Relaxed structures: LiPb

A uniaxial stress strained LiPb along [110]. Positive strain is tensile. The atoms and the rest of the lattice relaxed, so that the only stress is the imposed one.

LiPb (Pm-3m), relaxed in revPBE (SIESTA):
{"group": "Pm-3m", "cell": {"a": 3.615}, "sites": [["Li", "1a", 0, 0, 0], ["Pb", "1b", 0.5, 0.5, 0.5]]}

LiPb (Pm-3m), -1.2% uniaxial strain along [110], relaxed in PBEsol (VASP):
{"group": "Cmmm", "cell": {"a": 4.897, "b": 4.973, "c": 3.519}, "sites": [["Li", "2a", 0, 0, 0], ["Pb", "2c", 0, 0.5, 0.5]]}

LiPb (Pm-3m), -2.4% uniaxial strain along [110], relaxed in PBEsol (VASP):
{"group": "Cmmm", "cell": {"a": 4.837, "b": 4.997, "c": 3.526}, "sites": [["Li", "2a", 0, 0, 0], ["Pb", "2c", 0, 0.5, 0.5]]}

LiPb (Pm-3m), -2.4% uniaxial strain along [110], relaxed in revPBE (SIESTA):
{"group": "Cmmm", "cell": {"a": 4.99, "b": 5.139, "c": 3.657}, "sites": [["Li", "2a", 0, 0, 0], ["Pb", "2c", 0, 0.5, 0.5]]}

LiPb (Pm-3m), -3.6% uniaxial strain along [110], relaxed in PBEsol (VASP):
{"group": "Cmmm", "cell": {"a": 4.778, "b": 5.019, "c": 3.535}, "sites": [["Li", "2a", 0, 0, 0], ["Pb", "2c", 0, 0.5, 0.5]]}

LiPb (Pm-3m), -3.6% uniaxial strain along [110], relaxed in r2SCAN (VASP):
{"group": "Cmmm", "cell": {"a": 4.822, "b": 5.054, "c": 3.57}, "sites": [["Li", "2a", 0, 0, 0], ["Pb", "2c", 0, 0.5, 0.5]]}

LiPb (Pm-3m), -3.6% uniaxial strain along [110], relaxed in revPBE (SIESTA):
{"group": "Cmmm", "cell": {"a": 4.928, "b": 5.165, "c": 3.661}, "sites": [["Li", "2a", 0, 0, 0], ["Pb", "2c", 0, 0.5, 0.5]]}

LiPb (Pm-3m), -3.6% uniaxial strain along [110], other dimensions held, relaxed in PBEsol (VASP):
{"group": "Cmmm", "cell": {"a": 4.778, "b": 4.956, "c": 3.504}, "sites": [["Li", "2a", 0, 0, 0], ["Pb", "2c", 0, 0.5, 0.5]]}

LiPb (Pm-3m), -3.6% uniaxial strain along [110], other dimensions held, relaxed in revPBE (SIESTA):
{"group": "Cmmm", "cell": {"a": 4.928, "b": 5.112, "c": 3.615}, "sites": [["Li", "2a", 0, 0, 0], ["Pb", "2c", 0, 0.5, 0.5]]}
